Relaxed structures: Ga3NAs2

Films of Ga3NAs2 with (11-20) faces were cut to different thicknesses. Each has the bulk's composition, and bare surfaces. Indices refer to the conventional cell of the ordered crystal (P3m1). The in-plane lattice was held at the bulk's, and all atoms relaxed.

Ga3NAs2 (P3m1), relaxed in PBE (SIESTA):
{"group": "P3m1", "cell": {"a": 3.839, "c": 9.437}, "sites": [["As", "1b", "1/3", "2/3", 0.264], ["As", "1c", "2/3", "1/3", 0.8998], ["Ga", "1a", 0, 0, 0.3704], ["Ga", "1b", "1/3", "2/3", 0.0017], ["Ga", "1c", "2/3", "1/3", 0.6343], ["N", "1a", 0, 0, 0.5799]]}

The (11-20) surface of Ga3NAs2 (P3m1), 3.7 Å film, relaxed in PBEsol (VASP):
12
Lattice="9.2687 0 0 0 6.4851 0 0 0 14.8735" pbc="T T F"
As 6.993 3.628 6.035
As 0.964 1.068 6.101
Ga 9.152 3.057 7.057
Ga 3.117 0.748 7.228
N 4.017 5.576 7.242
Ga 5.88 5.379 7.341
Ga 5.88 2.136 7.533
N 4.017 2.334 7.631
Ga 3.117 3.991 7.645
Ga 9.152 6.299 7.816
As 6.993 0.385 8.839
As 0.964 4.31 8.773

The (11-20) surface of Ga3NAs2 (P3m1), 3.7 Å film, relaxed in PBE (SIESTA):
12
Lattice="9.4372 0 0 0 6.6491 0 0 0 14.8735" pbc="T T F"
As 7.108 3.717 6
As 0.981 1.086 6.078
Ga 9.323 3.138 7.033
Ga 3.179 0.771 7.23
N 4.09 5.716 7.222
Ga 5.99 5.519 7.333
Ga 5.99 2.195 7.54
Ga 3.179 4.095 7.644
N 4.09 2.391 7.651
Ga 9.323 6.463 7.84
As 0.981 4.411 8.796
As 7.108 0.392 8.873

The (11-20) surface of Ga3NAs2 (P3m1), 5.6 Å film, relaxed in PBEsol (VASP):
18
Lattice="9.2687 0 0 0 6.4851 0 0 0 16.747" pbc="T T F"
As 0.999 0.986 6.088
As 6.683 3.142 6.097
Ga 9.082 3.028 6.67
Ga 5.821 5.291 6.768
N 3.982 5.615 6.876
Ga 3.275 0.906 6.994
As 7.049 0.197 8.373
Ga 0.25 0.275 8.373
N 3.933 2.261 8.373
Ga 5.921 2.378 8.373
As 0.894 4.401 8.373
Ga 3.37 4.434 8.373
Ga 3.275 0.906 9.753
N 3.982 5.615 9.871
Ga 5.821 5.291 9.979
Ga 9.082 3.028 10.077
As 6.683 3.142 10.65
As 0.999 0.986 10.659

The (11-20) surface of Ga3NAs2 (P3m1), 5.6 Å film, relaxed in PBE (SIESTA):
18
Lattice="9.4372 0 0 0 6.6491 0 0 0 16.747" pbc="T T F"
As 1.016 1.006 6.047
As 6.8 3.236 6.051
Ga 9.258 3.109 6.616
Ga 5.921 5.43 6.738
N 4.039 5.747 6.815
Ga 3.345 0.926 6.962
As 7.171 0.197 8.373
Ga 0.255 0.265 8.373
N 4.015 2.3 8.373
Ga 6.04 2.436 8.373
As 0.909 4.505 8.373
Ga 3.426 4.584 8.373
Ga 3.345 0.926 9.785
N 4.039 5.747 9.932
Ga 5.921 5.43 10.009
Ga 9.258 3.109 10.131
As 1.016 1.006 10.7
As 6.8 3.236 10.696

The (11-20) surface of Ga3NAs2 (P3m1), 7.5 Å film, relaxed in PBEsol (VASP):
24
Lattice="9.2687 0 0 0 6.4851 0 0 0 18.6205" pbc="T T F"
As 1.026 0.974 6.038
As 6.694 3.174 5.998
Ga 9.073 2.968 6.702
Ga 5.804 5.246 6.861
N 3.984 5.617 7.112
Ga 3.198 0.883 7.215
Ga 0.109 0.137 8.166
Ga 5.909 2.325 8.207
As 6.952 0.151 8.406
N 3.941 2.25 8.419
As 0.913 4.346 8.362
Ga 3.375 4.355 8.421
Ga 3.375 1.112 10.2
As 6.952 3.394 10.214
N 3.941 5.493 10.202
As 0.913 1.103 10.259
Ga 5.909 5.567 10.413
Ga 0.109 3.379 10.454
Ga 3.198 4.125 11.406
N 3.984 2.374 11.509
Ga 5.804 2.004 11.76
Ga 9.073 6.211 11.918
As 1.026 4.217 12.583
As 6.694 6.416 12.623

The (11-20) surface of Ga3NAs2 (P3m1), 7.5 Å film, relaxed in PBE (SIESTA):
24
Lattice="9.4372 0 0 0 6.6491 0 0 0 18.6205" pbc="T T F"
As 6.807 3.262 5.937
As 1.045 0.997 5.975
Ga 9.247 3.05 6.633
Ga 5.903 5.386 6.809
N 4.037 5.744 7.021
Ga 3.271 0.903 7.162
Ga 0.115 0.13 8.141
Ga 6.023 2.377 8.187
As 0.928 4.453 8.344
As 7.075 0.152 8.385
N 4.017 2.292 8.412
Ga 3.436 4.5 8.407
Ga 3.436 1.175 10.214
As 7.075 3.476 10.235
N 4.017 5.616 10.209
As 0.928 1.129 10.277
Ga 6.023 5.701 10.434
Ga 0.115 3.454 10.48
Ga 3.271 4.227 11.458
N 4.037 2.42 11.599
Ga 5.903 2.062 11.812
Ga 9.247 6.375 11.987
As 1.045 4.322 12.646
As 6.807 6.587 12.683
